Relaxed structures: PbGe

In PbGe, every Pb atom was replaced by Si, Ga or In. Each began in the structure of PbGe, and the atoms and the lattice relaxed within its symmetry.

PbGe (I-4m2), unstable to distortion according to a learned potential, relaxed in PBEsol:
{"group": "I-4m2", "cell": {"a": 5.635, "c": 3.136}, "sites": [["Ge", "2a", 0, 0, 0], ["Pb", "2c", 0, 0.5, 0.25]]}

SiGe (I-4m2), unstable to distortion according to a learned potential, relaxed in PBEsol:
{"group": "I-4m2", "cell": {"a": 4.959, "c": 2.698}, "sites": [["Ge", "2a", 0, 0, 0], ["Si", "2c", 0, 0.5, 0.25]]}

GaGe (I-4m2), unstable to distortion according to a learned potential, relaxed in PBEsol:
{"group": "I-4m2", "cell": {"a": 5.071, "c": 2.823}, "sites": [["Ga", "2c", 0, 0.5, 0.25], ["Ge", "2a", 0, 0, 0]]}

InGe (I-4m2), held on the lattice of PbGe, relaxed in PBEsol:
{"group": "I-4m2", "cell": {"a": 5.635, "c": 3.136}, "sites": [["Ge", "2a", 0, 0, 0], ["In", "2c", 0, 0.5, 0.25]]}
